Relaxed structures: FeCo3

Biaxial strain was applied to FeCo3 in the (001) plane. Positive strain is tensile. Indices refer to the conventional cell of the ordered crystal (Cmmm). On the cubic axes of the simpler crystal in which Fe and Co aren't told apart, (001) is of the type {110}. The atoms and the rest of the lattice relaxed, so that the only stress is the imposed one.

FeCo3 (Cmmm), spin-polarized, relaxed in PBEsol (Quantum ESPRESSO):
{"group": "Cmmm", "cell": {"a": 4.939, "b": 6.951, "c": 2.478}, "sites": [["Co", "2a", 0, 0, 0], ["Co", "4f", 0.25, 0.25, 0.5], ["Fe", "2b", 0, 0.5, 0]]}

FeCo3 (Cmmm), spin-polarized, relaxed in LDA (VASP) (doubtful):
{"group": "Cmmm", "cell": {"a": 4.827, "b": 6.812, "c": 2.411}, "sites": [["Co", "2a", 0, 0, 0], ["Co", "4f", 0.25, 0.25, 0.5], ["Fe", "2b", 0, 0.5, 0]]}

FeCo3 (Cmmm), -2.4% biaxial strain in the (001) plane, spin-polarized, relaxed in PBEsol (Quantum ESPRESSO):
{"group": "Cmmm", "cell": {"a": 4.82, "b": 6.785, "c": 2.527}, "sites": [["Co", "2a", 0, 0, 0], ["Co", "4f", 0.25, 0.25, 0.5], ["Fe", "2b", 0, 0.5, 0]]}

FeCo3 (Cmmm), -2.4% biaxial strain in the (001) plane, spin-polarized, relaxed in LDA (VASP) (doubtful):
{"group": "Cmmm", "cell": {"a": 4.712, "b": 6.649, "c": 2.401}, "sites": [["Co", "2a", 0, 0, 0], ["Co", "4f", 0.25, 0.25, 0.5], ["Fe", "2b", 0, 0.5, 0]]}

FeCo3 (Cmmm), -1.2% biaxial strain in the (001) plane, spin-polarized, relaxed in PBEsol (Quantum ESPRESSO):
{"group": "Cmmm", "cell": {"a": 4.88, "b": 6.868, "c": 2.5}, "sites": [["Co", "2a", 0, 0, 0], ["Co", "4f", 0.25, 0.25, 0.5], ["Fe", "2b", 0, 0.5, 0]]}

FeCo3 (Cmmm), +1.2% biaxial strain in the (001) plane, spin-polarized, relaxed in PBEsol (Quantum ESPRESSO):
{"group": "Cmmm", "cell": {"a": 4.998, "b": 7.035, "c": 2.457}, "sites": [["Co", "2a", 0, 0, 0], ["Co", "4f", 0.25, 0.25, 0.5], ["Fe", "2b", 0, 0.5, 0]]}

FeCo3 (Cmmm), +1.2% biaxial strain in the (001) plane, spin-polarized, relaxed in LDA (VASP):
{"group": "Cmmm", "cell": {"a": 4.886, "b": 6.894, "c": 2.402}, "sites": [["Co", "2a", 0, 0, 0], ["Co", "4f", 0.25, 0.25, 0.5], ["Fe", "2b", 0, 0.5, 0]]}

FeCo3 (Cmmm), +2.4% biaxial strain in the (001) plane, spin-polarized, relaxed in PBEsol (Quantum ESPRESSO):
{"group": "Cmmm", "cell": {"a": 5.057, "b": 7.118, "c": 2.439}, "sites": [["Co", "2a", 0, 0, 0], ["Co", "4f", 0.25, 0.25, 0.5], ["Fe", "2b", 0, 0.5, 0]]}

FeCo3 (Cmmm), +2.4% biaxial strain in the (001) plane, spin-polarized, relaxed in LDA (VASP):
{"group": "Cmmm", "cell": {"a": 4.944, "b": 6.976, "c": 2.393}, "sites": [["Co", "2a", 0, 0, 0], ["Co", "4f", 0.25, 0.25, 0.5], ["Fe", "2b", 0, 0.5, 0]]}

FeCo3 (Cmmm), +2.4% biaxial strain in the (001) plane, other dimensions held, spin-polarized, relaxed in PBEsol (Quantum ESPRESSO):
{"group": "Cmmm", "cell": {"a": 5.057, "b": 7.118, "c": 2.478}, "sites": [["Co", "2a", 0, 0, 0], ["Co", "4f", 0.25, 0.25, 0.5], ["Fe", "2b", 0, 0.5, 0]]}

FeCo3 (Cmmm), +2.4% biaxial strain in the (001) plane, other dimensions held, spin-polarized, relaxed in LDA (VASP):
{"group": "Cmmm", "cell": {"a": 4.944, "b": 6.976, "c": 2.411}, "sites": [["Co", "2a", 0, 0, 0], ["Co", "4f", 0.25, 0.25, 0.5], ["Fe", "2b", 0, 0.5, 0]]}
